Relaxed structures: PbHgSe2

In PbHgSe2, every Pb atom was replaced by Mg, Zn or Sn. Each began in the structure of PbHgSe2, and the atoms and the lattice relaxed within its symmetry.

MgHgSe2 (P-6m2), unstable to distortion according to a learned potential, relaxed in PBE+D3(BJ) (VASP):
{"group": "P-6m2", "cell": {"a": 4.329, "c": 14.425}, "sites": [["Hg", "2g", 0, 0, 0.3173], ["Mg", "2i", "2/3", "1/3", 0.1762], ["Se", "2g", 0, 0, 0.1231], ["Se", "2i", "2/3", "1/3", 0.3745]]}

SnHgSe2 (P-6m2), unstable to distortion according to a learned potential, relaxed in PBE+D3(BJ) (VASP):
{"group": "P-6m2", "cell": {"a": 4.28, "c": 16.543}, "sites": [["Hg", "2g", 0, 0, 0.4073], ["Se", "2g", 0, 0, 0.1925], ["Se", "2i", "2/3", "1/3", 0.3638], ["Sn", "2i", "2/3", "1/3", 0.1109]]}

SnHgSe2 (P-6m2), held on the lattice of PbHgSe2, relaxed in PBE+D3(BJ) (VASP):
{"group": "P-6m2", "cell": {"a": 4.334, "c": 16.597}, "sites": [["Hg", "2g", 0, 0, 0.4049], ["Se", "2g", 0, 0, 0.1904], ["Se", "2i", "2/3", "1/3", 0.3655], ["Sn", "2i", "2/3", "1/3", 0.1108]]}
